Relaxed structures from a DFT study of Fe on Ti's site in SrTiO3 (Pm-3m)

They can include metastable forms and reference structures, such as a clean host or a free molecule. Learned potentials proposed many of the starting structures, and made any amorphous part.

A periodic cell (FeO36Sr12Ti11, charge -1, atomic moments summing to 4.9 μB), relaxed in r2SCAN:
60
Lattice="3.9067 7.8133 3.9067 3.9067 3.9067 -7.8133 -3.9067 7.8133 -3.9067" pbc="T T T"
Sr 0.007 11.716 -11.701
O 0.002 9.897 -9.79
Fe 1.954 13.661 -9.76
Sr 3.916 7.791 -7.798
O 1.924 9.892 -7.799
Sr 0.015 11.714 -7.822
Sr 3.899 11.716 -7.818
O 1.997 13.508 -7.767
O 2.102 7.808 -5.982
O 2.102 15.615 -5.984
Ti 1.976 5.848 -5.853
O -0.003 6.008 -5.884
Ti 1.957 9.759 -5.859
O 3.907 9.924 -5.893
Ti 1.951 13.659 -5.879
Ti 5.859 13.663 -5.857
O 3.874 5.692 -5.809
O 0.008 9.605 -5.823
Ti 5.863 9.737 -5.845
Ti -1.952 9.755 -5.828
O 3.91 13.512 -5.806
O 5.713 7.842 -5.705
O 1.802 11.706 -5.696
O 5.721 15.606 -5.715
O 1.905 5.997 -3.894
Sr -0.003 7.812 -3.899
Sr 3.908 7.789 -3.905
O 2.008 9.609 -3.9
O -1.987 9.911 -3.934
O 5.832 9.909 -3.895
Sr -0.017 11.703 -3.889
Sr 3.915 11.707 -3.909
O 5.895 13.524 -3.895
O 1.921 13.805 -3.889
Sr 3.906 15.616 -3.904
O 1.993 17.429 -3.905
O 2.113 3.901 -2.097
O -1.796 7.763 -2.088
O 2.119 11.711 -2.083
O 0.004 2.094 -1.989
Ti -1.958 5.867 -1.959
O 3.907 6.001 -1.973
Ti 1.929 9.753 -1.954
O 0.04 9.916 -1.986
Ti 1.966 13.659 -1.963
O 0.007 5.682 -1.902
Ti 1.949 5.842 -1.947
O 3.918 9.598 -1.911
Ti 5.846 9.755 -1.933
O 0.006 13.521 -1.911
O 1.815 7.8 -1.81
O 5.705 11.709 -1.804
O 1.813 15.617 -1.809
O 1.991 5.715 0.005
Sr 3.906 7.8 0.009
O 1.925 9.895 0.009
Sr -0.008 11.702 -0.008
Sr 3.899 11.708 0.012
O 1.989 13.509 0.008
O 2.104 7.812 1.831

A periodic cell (FeO78Sr26Ti25, charge -2, atomic moments summing to 4 μB), relaxed in r2SCAN:
130
Lattice="11.72 3.9067 0 0 11.72 -3.9067 3.9067 0 11.72" pbc="T T T"
O 2.08 11.648 -2.051
Ti 1.95 9.793 -1.954
Ti 9.768 9.758 -1.954
O 7.818 9.871 -1.978
O 9.891 11.709 -2.041
Ti 9.754 13.668 -1.954
O 11.72 13.772 -1.981
O 1.831 7.786 -1.867
O 3.919 9.61 -1.925
Ti 5.853 9.76 -1.947
O 5.754 11.702 -1.864
O 7.832 13.537 -1.922
O 1.933 2.037 -0.061
Sr 0.02 0.012 0.017
Sr 3.896 3.894 0.015
Sr 7.823 3.9 0.001
O 1.987 5.771 -0.006
O 9.787 5.759 0.008
O 5.82 5.949 -0.002
Sr 3.902 7.803 0.005
Sr 7.818 7.802 0.003
Sr 11.747 7.788 0.018
O 5.893 9.659 -0.004
O 1.925 9.846 0.011
O 9.737 9.867 0.01
Sr 3.885 11.734 -0.011
Sr 7.811 11.719 0
Sr 11.728 11.72 -0.001
O 9.809 13.569 0.007
O 5.984 11.717 1.85
O 3.959 2.066 1.917
O 5.992 3.903 1.853
Ti 9.8 5.847 1.946
O 7.799 5.984 1.925
O 2.076 7.83 1.869
O 9.873 7.82 1.867
Ti 9.778 9.762 1.95
O 3.912 9.895 1.922
O 11.713 9.91 1.928
Fe 1.956 1.947 1.956
Ti 5.832 1.953 1.964
O 11.673 5.737 1.994
Ti 1.961 5.822 1.959
O 3.911 5.754 1.987
Ti 5.877 5.854 1.957
O 5.746 7.815 2.041
Ti 1.958 9.746 1.952
O 7.814 9.651 1.982
Ti 5.861 9.765 1.958
O 11.723 13.56 1.99
Ti 9.77 13.667 1.953
O 9.636 3.898 2.059
O 1.836 3.968 2.056
O 9.639 11.725 2.061
O 5.845 2.042 3.902
Sr 3.892 3.882 3.894
Sr 7.808 3.904 3.909
Sr 11.736 3.907 3.894
O 5.886 5.756 3.903
O 9.719 5.957 3.919
Sr 3.909 7.802 3.902
Sr 7.822 7.809 3.9
Sr 11.735 7.787 3.899
O 9.798 9.669 3.911
O 5.834 9.852 3.896
O 13.642 9.881 3.926
Sr 3.906 11.718 3.909
Sr 7.805 11.719 3.918
Sr 11.728 11.717 3.905
O 13.714 13.57 3.922
O 9.748 13.772 3.906
O 1.977 1.855 3.972
O 5.984 7.801 5.745
O 7.822 2.082 5.827
O 9.89 3.905 5.763
Ti 13.674 5.841 5.829
O 3.904 5.981 5.832
O 13.79 7.822 5.793
O 7.819 9.875 5.829
O 9.886 11.714 5.766
O 11.728 13.79 5.827
O 3.913 1.834 5.905
Ti 5.861 1.948 5.881
O 5.739 3.903 5.935
O 7.81 5.73 5.898
Ti 5.859 5.858 5.865
Ti 9.768 5.853 5.857
O 11.709 5.976 5.853
O 3.914 9.637 5.889
O 11.72 9.649 5.898
Ti 5.861 9.768 5.867
Ti 9.768 9.761 5.861
Ti 13.676 9.755 5.857
O 5.749 11.699 5.929
Ti 9.768 13.669 5.866
Ti 13.678 13.665 5.858
O 13.556 3.901 5.982
O 9.652 7.808 5.96
O 13.553 11.721 5.983
O 5.903 1.849 7.79
Sr 3.911 3.897 7.813
Sr 7.816 3.898 7.817
Sr 11.723 3.904 7.813
O 9.79 5.75 7.818
O 5.822 5.95 7.803
O 13.635 5.955 7.841
Sr 3.91 7.815 7.82
Sr 7.808 7.807 7.817
Sr 11.73 7.803 7.808
O 5.894 9.645 7.798
O 13.707 9.668 7.829
O 9.739 9.852 7.813
Sr 7.803 11.735 7.826
Sr 11.713 11.713 7.826
O 9.819 13.569 7.805
O 13.654 13.769 7.821
O 3.905 2.059 9.726
O 5.982 3.901 9.65
O 13.798 3.9 9.691
Ti 13.676 5.855 9.75
O 7.814 5.967 9.732
O 9.899 7.797 9.667
O 7.828 1.825 9.779
Ti 5.863 1.961 9.802
O 3.905 5.716 9.804
O 11.716 5.722 9.803
Ti 5.858 5.87 9.772
Ti 9.767 5.854 9.77
O 9.65 3.897 9.865
O 13.556 7.806 9.879

A periodic cell (FeO78Sr26Ti25, atomic moments summing to 3.9 μB), relaxed in r2SCAN:
130
Lattice="11.72 3.9067 0 0 11.72 -3.9067 3.9067 0 11.72" pbc="T T T"
O 1.95 7.79 -1.972
O 3.913 9.727 -1.953
Ti 1.955 9.779 -1.954
Ti 5.853 9.761 -1.954
O 7.809 9.77 -1.954
Ti 9.766 9.763 -1.954
O 1.953 11.646 -1.958
O 5.832 11.726 -1.953
O 9.746 11.718 -1.96
O 11.707 13.636 -1.953
O 7.791 13.681 -1.954
Ti 9.78 13.668 -1.955
Sr 0.023 0.011 0.021
O 5.842 1.953 0.004
Sr 3.882 3.896 0.017
Sr 7.812 3.905 -0.001
O 1.956 5.894 -0.002
O 5.876 5.859 0.003
O 9.781 5.862 0.003
Sr 3.899 7.816 -0.001
Sr 7.812 7.821 0.001
Sr 11.744 7.806 0.021
O 1.949 9.733 0.003
O 5.862 9.772 0.002
O 9.762 9.761 -0.002
Sr 3.882 11.727 -0.021
Sr 7.812 11.713 -0.001
Sr 11.726 11.718 0.001
O 9.75 13.674 -0.003
O 1.948 1.955 0.081
Ti 5.863 1.953 1.948
Ti 1.953 9.752 1.947
Ti 9.768 13.677 1.949
Fe 1.952 1.954 1.954
O 3.847 1.956 1.951
O 5.837 3.904 1.952
O 9.788 3.909 1.955
O 1.952 3.981 1.958
Ti 1.949 5.848 1.954
O 3.919 5.897 1.953
Ti 5.845 5.864 1.955
O 7.835 5.853 1.955
Ti 9.761 5.86 1.959
O 11.778 5.857 1.956
O 1.956 7.837 1.972
O 5.879 7.815 1.96
O 9.793 7.808 1.954
O 3.911 9.774 1.957
Ti 5.859 9.77 1.954
O 7.816 9.763 1.954
Ti 9.772 9.773 1.954
O 11.712 9.806 1.953
O 5.867 11.727 1.96
O 9.749 11.726 1.951
O 11.712 13.681 1.956
O 1.956 1.952 3.825
O 5.844 1.951 3.904
Sr 3.883 3.896 3.886
Sr 7.813 3.908 3.908
Sr 11.742 3.917 3.89
O 5.871 5.848 3.904
O 9.784 5.86 3.903
Sr 3.902 7.818 3.906
Sr 7.814 7.82 3.909
Sr 11.74 7.804 3.888
O 5.859 9.782 3.91
O 9.764 9.767 3.907
O 13.675 9.8 3.915
Sr 3.904 11.706 3.908
Sr 7.816 11.712 3.908
Sr 11.723 11.721 3.902
O 9.75 13.675 3.909
O 13.666 13.697 3.91
O 1.954 0.011 5.824
O 3.904 1.952 5.843
Ti 5.859 1.954 5.843
O 11.728 5.861 5.842
O 5.86 7.807 5.848
O 13.674 7.806 5.826
O 7.804 1.963 5.862
O 5.857 3.9 5.861
O 9.762 3.91 5.859
O 3.907 5.859 5.859
Ti 5.856 5.855 5.859
O 7.817 5.858 5.854
Ti 9.767 5.862 5.86
Ti 13.673 5.857 5.874
O 9.766 7.812 5.86
O 3.904 9.767 5.861
Ti 5.86 9.762 5.869
O 7.812 9.766 5.859
Ti 9.766 9.767 5.86
O 11.719 9.767 5.862
Ti 13.672 9.771 5.851
O 5.858 11.727 5.894
O 9.766 11.721 5.86
O 13.672 11.726 5.872
Ti 9.765 13.672 5.86
O 11.714 13.675 5.866
Ti 13.676 13.678 5.861
O 5.847 1.953 7.835
Sr 3.907 3.921 7.813
Sr 7.814 3.914 7.817
Sr 11.717 3.899 7.81
O 5.866 5.836 7.81
O 9.782 5.858 7.811
O 13.685 5.859 7.792
Sr 3.91 7.809 7.814
Sr 7.809 7.812 7.818
Sr 11.715 7.821 7.811
O 5.857 9.732 7.805
O 9.768 9.767 7.813
O 13.673 9.751 7.81
Sr 7.791 11.73 7.832
Sr 11.718 11.713 7.811
O 13.661 13.684 7.816
O 3.908 1.954 9.784
Ti 5.858 1.957 9.753
O 7.804 1.953 9.785
O 5.857 3.896 9.803
O 9.769 3.903 9.768
O 13.675 3.913 9.767
O 11.728 5.85 9.765
Ti 5.859 5.875 9.774
O 7.82 5.852 9.764
Ti 9.763 5.856 9.771
Ti 13.673 5.859 9.784
O 9.782 7.807 9.769
O 13.664 7.806 9.76
O 15.621 9.759 9.763

A periodic cell (FeO78Sr26Ti25, charge -1, atomic moments summing to 4.9 μB), relaxed in r2SCAN:
130
Lattice="11.72 3.9067 0 0 11.72 -3.9067 3.9067 0 11.72" pbc="T T T"
O 1.952 7.807 -1.961
Ti 1.95 9.789 -1.954
O 3.91 9.751 -1.955
Ti 5.856 9.767 -1.954
O 7.813 9.756 -1.953
Ti 9.767 9.764 -1.95
O 1.955 11.683 -1.958
O 5.869 11.713 -1.955
O 9.764 11.716 -1.95
O 7.82 13.664 -1.954
Ti 9.758 13.676 -1.953
O 11.715 13.662 -1.954
Sr 0.014 0.016 0.016
O 1.958 1.954 -0.038
Sr 3.89 3.892 0.016
Sr 7.816 3.907 0.009
O 1.952 5.869 -0.002
O 5.856 5.86 -0.002
O 9.754 5.861 -0.006
Sr 3.898 7.813 -0.001
Sr 7.818 7.808 0.005
Sr 11.737 7.798 0.015
O 1.955 9.758 0.002
O 5.861 9.763 -0.002
O 9.766 9.77 0.002
Sr 3.891 11.735 -0.016
Sr 7.809 11.725 -0.004
Sr 11.728 11.721 0
O 9.771 13.673 0.002
Ti 9.789 5.861 1.95
O 5.863 7.817 1.949
Ti 1.954 9.759 1.95
O 5.862 11.72 1.949
Fe 1.954 1.954 1.953
O 3.944 1.954 1.955
Ti 5.838 1.952 1.957
O 1.952 3.944 1.958
O 5.872 3.909 1.951
O 9.755 3.904 1.956
Ti 1.957 5.838 1.954
O 3.912 5.872 1.953
Ti 5.869 5.857 1.953
O 7.807 5.87 1.954
O 11.682 5.86 1.952
O 1.955 7.82 1.96
O 9.759 7.82 1.955
O 3.909 9.772 1.954
Ti 5.859 9.769 1.95
O 7.814 9.777 1.953
Ti 9.771 9.766 1.954
O 11.716 9.783 1.954
O 9.761 11.723 1.954
Ti 9.769 13.676 1.952
O 11.72 13.676 1.954
O 13.673 15.621 1.967
O 1.949 1.953 3.944
O 5.873 1.952 3.912
Sr 3.893 3.891 3.89
Sr 7.811 3.906 3.898
Sr 11.737 3.921 3.89
O 5.857 5.861 3.906
O 9.754 5.861 3.91
Sr 3.904 7.809 3.903
Sr 7.817 7.811 3.901
Sr 11.734 7.799 3.892
O 5.861 9.762 3.903
O 9.765 9.769 3.908
O 13.673 9.777 3.914
Sr 3.906 11.73 3.906
Sr 7.811 11.726 3.91
Sr 11.726 11.716 3.904
O 9.779 13.673 3.906
O 13.676 13.668 3.91
Ti 13.673 5.856 5.838
O 5.861 7.813 5.848
O 5.861 11.717 5.846
O 3.909 1.955 5.868
Ti 5.857 1.954 5.869
O 7.817 1.958 5.865
O 5.86 3.909 5.855
O 9.763 3.909 5.859
O 3.904 5.861 5.864
Ti 5.857 5.859 5.858
O 7.81 5.861 5.864
Ti 9.767 5.861 5.858
O 11.713 5.862 5.871
O 9.764 7.814 5.861
O 13.672 7.817 5.874
O 3.909 9.766 5.856
Ti 5.861 9.77 5.86
O 7.814 9.766 5.858
Ti 9.767 9.767 5.86
O 11.719 9.768 5.862
Ti 13.673 9.763 5.86
O 9.769 11.719 5.859
O 13.673 11.72 5.872
Ti 9.766 13.672 5.862
O 11.723 13.673 5.856
Ti 13.677 13.674 5.862
O 5.867 1.953 7.806
Sr 3.907 3.897 7.815
Sr 7.808 3.902 7.818
Sr 11.725 3.912 7.808
O 5.857 5.865 7.809
O 9.754 5.86 7.814
O 13.667 5.86 7.82
Sr 3.91 7.818 7.817
Sr 7.808 7.817 7.816
Sr 11.722 7.806 7.81
O 5.861 9.756 7.806
O 9.768 9.764 7.812
O 13.672 9.771 7.817
Sr 7.798 11.734 7.828
Sr 11.717 11.723 7.819
O 9.778 13.673 7.81
O 13.677 13.672 7.814
O 3.905 1.952 9.758
Ti 5.861 1.957 9.789
O 7.82 1.952 9.755
O 5.86 3.912 9.752
O 9.77 3.904 9.767
O 13.673 3.904 9.771
Ti 5.859 5.868 9.77
O 7.813 5.857 9.766
Ti 9.764 5.857 9.768
O 11.716 5.855 9.762
Ti 13.676 5.859 9.758
O 9.773 7.81 9.766
O 13.671 7.813 9.77
O 15.625 9.762 9.766

A periodic cell (FeO78Sr26Ti25, charge +1, atomic moments summing to 2.8 μB), relaxed in r2SCAN:
130
Lattice="11.72 3.9067 0 0 11.72 -3.9067 3.9067 0 11.72" pbc="T T T"
O 0.005 5.872 -1.954
O 5.856 7.82 -1.95
Ti 1.964 9.734 -1.952
O 3.899 9.791 -1.95
Ti 5.863 9.769 -1.956
O 7.812 9.782 -1.954
O 9.771 11.728 -1.959
O 1.953 11.803 -1.951
O 7.79 13.681 -1.955
Ti 9.791 13.676 -1.954
O 11.723 13.697 -1.951
O 1.953 7.837 -1.945
Ti 9.772 9.763 -1.948
O 5.839 11.733 -1.95
Sr 0.029 0.022 0.025
O 5.837 1.956 0.007
Sr 3.883 3.88 0.022
Sr 7.81 3.904 -0.006
O 1.956 5.847 0.006
O 5.873 5.861 0.006
O 9.786 5.86 0.003
Sr 3.914 7.815 -0.001
Sr 7.808 7.821 0
Sr 11.743 7.79 0.028
O 1.95 9.781 -0.005
O 5.86 9.769 0.003
O 9.765 9.764 -0.002
Sr 3.884 11.743 -0.027
Sr 7.817 11.712 0.001
Sr 11.711 11.718 0.002
O 9.753 13.672 -0.005
O 1.949 1.953 0.083
Ti 5.889 1.953 1.941
O 9.78 3.912 1.95
O 1.952 7.79 1.945
Ti 5.853 9.77 1.949
Ti 9.77 13.678 1.948
Fe 1.953 1.953 1.954
O 3.826 1.956 1.951
O 1.953 3.825 1.951
O 5.847 3.901 1.958
O 3.903 5.836 1.952
Ti 1.941 5.891 1.953
Ti 5.834 5.857 1.955
O 7.836 5.853 1.957
Ti 9.736 5.86 1.967
O 11.801 5.857 1.955
O 5.855 7.805 1.959
O 9.787 7.8 1.951
O 11.727 9.742 1.951
Ti 1.951 9.793 1.952
O 3.901 9.754 1.955
O 7.814 9.751 1.954
Ti 9.763 9.764 1.956
O 5.858 11.72 1.966
O 9.771 11.713 1.95
O 7.805 13.668 1.952
O 11.719 13.661 1.952
O 1.957 1.954 3.824
O 5.84 1.954 3.904
Sr 3.877 3.885 3.883
Sr 7.816 3.908 3.914
Sr 11.743 3.933 3.885
O 1.955 5.841 3.894
O 5.87 5.858 3.907
O 9.789 5.857 3.9
Sr 3.907 7.818 3.914
Sr 7.81 7.818 3.914
Sr 11.741 7.793 3.887
O 5.856 9.772 3.914
O 9.764 9.765 3.905
Sr 3.907 11.713 3.91
Sr 7.818 11.711 3.904
Sr 11.713 11.722 3.912
O 9.754 13.672 3.908
O 13.668 13.677 3.899
O 1.953 0.003 5.837
O 3.901 1.949 5.844
Ti 5.856 1.952 5.832
O 11.733 5.858 5.841
O 13.675 7.805 5.835
O 13.673 11.72 5.846
O 5.861 3.901 5.874
O 9.769 3.904 5.861
O 3.909 5.859 5.858
Ti 5.854 5.853 5.855
O 7.82 5.856 5.855
Ti 9.769 5.863 5.864
Ti 13.672 5.871 5.893
O 5.86 7.814 5.875
O 9.768 7.811 5.862
O 3.904 9.767 5.863
Ti 5.862 9.763 5.864
O 7.811 9.765 5.862
Ti 9.766 9.767 5.86
O 11.722 9.768 5.859
Ti 13.67 9.77 5.857
O 5.857 11.728 5.886
O 9.764 11.722 5.859
Ti 9.763 13.67 5.857
O 11.713 13.677 5.866
Ti 13.679 13.68 5.865
O 5.848 1.952 7.838
Sr 3.905 3.914 7.812
Sr 7.82 3.907 7.807
Sr 11.713 3.905 7.82
O 5.864 5.856 7.822
O 9.779 5.861 7.813
O 13.685 5.861 7.79
Sr 3.905 7.808 7.806
Sr 7.82 7.811 7.808
Sr 11.715 7.821 7.817
O 5.857 9.786 7.827
O 9.768 9.769 7.816
O 13.676 9.761 7.806
Sr 7.791 11.739 7.834
Sr 11.722 11.715 7.806
O 13.663 13.675 7.813
Ti 5.861 1.941 9.734
O 3.911 1.958 9.784
O 7.8 1.956 9.786
O 5.86 3.904 9.791
O 9.763 3.909 9.767
O 13.672 3.912 9.754
Ti 5.862 5.833 9.769
O 7.814 5.872 9.769
Ti 9.763 5.855 9.773
O 11.728 5.864 9.769
Ti 13.676 5.861 9.796
O 13.673 7.813 9.755

A periodic cell (FeO36Sr12Ti11, atomic moments summing to 3.9 μB), relaxed in r2SCAN:
60
Lattice="3.9067 7.8133 3.9067 3.9067 3.9067 -7.8133 -3.9067 7.8133 -3.9067" pbc="T T T"
O 0.002 9.844 -9.715
Sr 0.041 11.721 -7.85
O 1.923 13.626 -7.889
O 2.016 9.728 -7.811
O 4 5.703 -5.897
Ti 1.955 5.848 -5.866
O 2.134 7.784 -5.871
O 0.012 9.586 -5.903
Ti -1.927 9.746 -5.885
Ti 1.973 9.747 -5.866
O 1.79 11.707 -5.872
O 3.902 13.509 -5.912
Ti 1.974 13.646 -5.85
O 2.074 15.608 -5.928
O 0.036 5.954 -5.82
O 5.718 7.891 -5.838
O 3.902 9.937 -5.811
O 5.717 15.574 -5.839
O 2.029 5.854 -3.907
Sr -3.87 7.811 -3.901
Sr -0.004 7.809 -3.899
Sr 3.952 7.766 -3.937
O 1.898 9.729 -3.918
O 5.917 9.819 -3.898
Sr 0.003 11.675 -3.894
Sr 3.939 11.71 -3.909
O 5.85 13.622 -3.896
O 2.016 13.697 -3.936
Sr 3.931 15.599 -3.924
O 1.914 17.51 -3.894
O -1.908 9.764 -3.843
O 2.134 3.871 -1.95
O 0.026 5.639 -2.021
Ti 1.981 5.832 -1.97
O -1.796 7.691 -1.991
O 1.785 7.801 -1.958
O 3.892 9.626 -2.005
Ti 2.001 9.725 -1.974
Ti 5.921 9.743 -1.986
Fe -1.939 9.752 -1.964
O 2.059 11.693 -2.023
O 0.021 13.557 -2.024
O 0.021 2.066 -1.921
Ti -1.907 5.835 -1.948
O 3.914 5.992 -1.924
O -0.081 9.878 -1.933
O 5.77 11.703 -1.904
Ti 1.942 13.646 -1.935
O 1.852 15.601 -1.902
Sr 0.034 3.866 0.007
O 1.912 5.861 -0.018
Sr 0.001 7.814 -0.03
Sr 3.924 7.785 0.005
O 1.983 9.777 -0.022
Sr 0 11.675 -0.029
Sr 3.922 11.685 -0.019
O 1.918 13.569 -0.025
Ti 1.952 5.84 1.929
O 2.109 7.82 1.929
Ti 1.974 9.746 1.936

A periodic cell (FeO78Sr26Ti25, atomic moments summing to 3.9 μB), relaxed in r2SCAN:
130
Lattice="11.72 3.9067 0 0 11.72 -3.9067 3.9067 0 11.72" pbc="T T T"
O 1.875 7.787 -1.961
O 3.905 9.654 -1.959
Ti 1.958 9.782 -1.95
Ti 5.847 9.757 -1.951
Ti 9.757 9.761 -1.953
O 2.015 11.64 -1.963
O 9.802 11.717 -1.961
O 7.775 13.614 -1.961
Ti 9.784 13.669 -1.953
O 7.799 9.835 -1.941
O 5.747 11.723 -1.946
O 11.699 13.703 -1.942
Sr 0.014 0.014 0.018
O 5.813 1.945 0.009
Sr 3.876 3.891 0.017
Sr 7.804 3.904 -0.001
O 1.935 5.883 -0.001
O 5.875 5.863 0.007
O 9.769 5.856 0.008
Sr 3.894 7.81 0.006
Sr 7.802 7.817 0.002
Sr 11.731 7.799 0.02
O 1.95 9.74 0.006
O 5.842 9.764 0.005
O 9.762 9.765 0.001
Sr 3.879 11.732 -0.015
Sr 7.806 11.712 0.004
Sr 11.715 11.72 0
O 9.729 13.668 -0.002
O 1.946 1.96 0.067
Ti 5.871 1.945 1.949
O 5.886 3.9 1.949
O 3.907 5.824 1.947
O 11.789 5.786 1.948
O 7.806 9.693 1.947
O 11.7 13.611 1.948
Fe 1.944 1.953 1.956
O 3.811 2.023 1.963
O 9.718 3.909 1.962
O 1.864 3.983 1.969
Ti 1.933 5.842 1.955
Ti 5.829 5.86 1.957
O 7.83 5.916 1.967
Ti 9.744 5.864 1.961
O 2.013 7.837 1.969
O 5.801 7.812 1.967
O 9.858 7.807 1.952
Ti 1.945 9.748 1.952
O 3.899 9.841 1.968
Ti 5.85 9.77 1.958
Ti 9.762 9.773 1.956
O 11.7 9.88 1.965
O 5.922 11.723 1.957
O 9.669 11.724 1.959
Ti 9.758 13.674 1.95
O 1.936 1.942 3.846
O 5.834 1.955 3.904
Sr 3.877 3.89 3.891
Sr 7.806 3.908 3.912
Sr 11.733 3.918 3.893
O 5.853 5.843 3.904
O 9.791 5.864 3.904
Sr 3.895 7.814 3.908
Sr 7.801 7.819 3.915
Sr 11.733 7.797 3.895
O 5.857 9.782 3.912
O 9.747 9.76 3.909
O 13.674 9.807 3.919
Sr 3.898 11.714 3.913
Sr 7.803 11.716 3.911
Sr 11.714 11.721 3.913
O 9.755 13.68 3.909
O 13.646 13.689 3.914
O 3.893 1.889 5.843
Ti 5.853 1.954 5.849
O 13.598 3.913 5.839
O 7.809 5.8 5.845
O 5.901 7.804 5.843
O 13.721 7.807 5.829
O 7.792 2.027 5.87
O 5.785 3.899 5.866
O 9.816 3.907 5.854
O 3.898 5.915 5.872
Ti 5.849 5.854 5.86
Ti 9.763 5.858 5.863
O 11.716 5.918 5.862
Ti 13.668 5.85 5.87
O 9.702 7.811 5.87
O 3.893 9.711 5.853
O 11.71 9.712 5.854
Ti 5.852 9.765 5.871
O 7.802 9.817 5.872
Ti 9.757 9.765 5.862
Ti 13.664 9.766 5.854
O 5.795 11.722 5.898
O 9.807 11.718 5.856
O 13.611 11.725 5.881
Ti 9.754 13.671 5.861
O 11.703 13.726 5.88
Ti 13.667 13.675 5.865
O 5.832 1.945 7.834
Sr 3.897 3.911 7.813
Sr 7.802 3.909 7.817
Sr 11.712 3.902 7.815
O 5.868 5.842 7.811
O 9.756 5.849 7.816
O 13.682 5.863 7.798
Sr 3.9 7.809 7.815
Sr 7.801 7.808 7.814
Sr 11.71 7.812 7.815
O 5.836 9.722 7.807
O 13.654 9.748 7.814
O 9.766 9.771 7.817
Sr 7.781 11.734 7.831
Sr 11.714 11.711 7.808
O 13.659 13.685 7.822
O 7.796 1.894 9.771
O 3.898 2.008 9.789
Ti 5.849 1.96 9.76
O 5.907 3.896 9.793
O 9.701 3.903 9.778
O 13.72 3.909 9.768
O 11.72 5.788 9.761
Ti 5.849 5.877 9.773
O 7.812 5.913 9.779
Ti 9.757 5.854 9.774
Ti 13.664 5.856 9.781
O 9.838 7.806 9.766
O 13.594 7.806 9.768
O 15.613 9.693 9.758

A periodic cell (FeO36Sr12Ti11, charge -1, atomic moments summing to 4.9 μB), relaxed in r2SCAN:
60
Lattice="3.9067 7.8133 3.9067 3.9067 3.9067 -7.8133 -3.9067 7.8133 -3.9067" pbc="T T T"
O 1.766 11.678 -9.713
O 2.005 5.918 -7.811
Sr 0.008 7.818 -7.814
O 1.897 9.695 -7.809
O -1.887 9.83 -7.819
Sr 0.011 11.727 -7.821
Sr 3.898 11.733 -7.819
O 2.01 13.734 -7.776
O 2.12 3.909 -5.911
Ti 1.979 5.862 -5.855
O -1.776 7.812 -5.926
O 3.904 9.599 -5.923
Ti 1.955 9.763 -5.861
O 2.127 11.719 -5.908
O -0.005 13.491 -5.905
Ti 1.956 13.67 -5.881
O 3.902 17.394 -5.922
O 3.866 6.048 -5.8
O 1.763 7.821 -5.797
Ti -1.953 9.775 -5.836
O 0.007 9.948 -5.81
O 5.686 11.731 -5.807
O 3.905 13.846 -5.796
O 1.773 15.628 -5.794
Sr -0.002 3.912 -3.908
O 1.884 5.802 -3.9
O -1.892 5.907 -3.909
Sr -3.893 7.826 -3.892
Sr -0.013 7.816 -3.898
Sr 3.923 7.814 -3.913
O -2.01 9.706 -3.943
O 5.795 9.722 -3.904
O 2.03 9.824 -3.91
Sr -0.005 11.716 -3.894
Sr 3.914 11.717 -3.904
O 1.89 13.608 -3.9
O -1.78 3.896 -2.005
Ti -1.954 5.877 -1.957
O 2.145 7.806 -2.014
O 0.043 9.581 -2.014
Fe -1.951 9.767 -1.952
Ti 1.934 9.77 -1.956
O -1.77 11.761 -2.008
O 3.898 13.502 -2.012
Ti 1.965 13.682 -1.966
O 1.778 3.909 -1.905
Ti 1.958 5.87 -1.95
O 0.003 6.027 -1.893
Ti 5.855 9.763 -1.939
O 3.917 9.938 -1.89
O 1.789 11.718 -1.9
O 0.005 13.857 -1.891
Sr 0.012 3.893 0.008
O 2.008 5.93 -0.003
Sr 3.904 7.811 0.004
O 1.898 9.707 0.001
Sr -0.007 11.711 -0.015
O 3.908 9.596 1.89
Ti 1.961 5.843 1.959
Ti 1.957 9.767 1.955
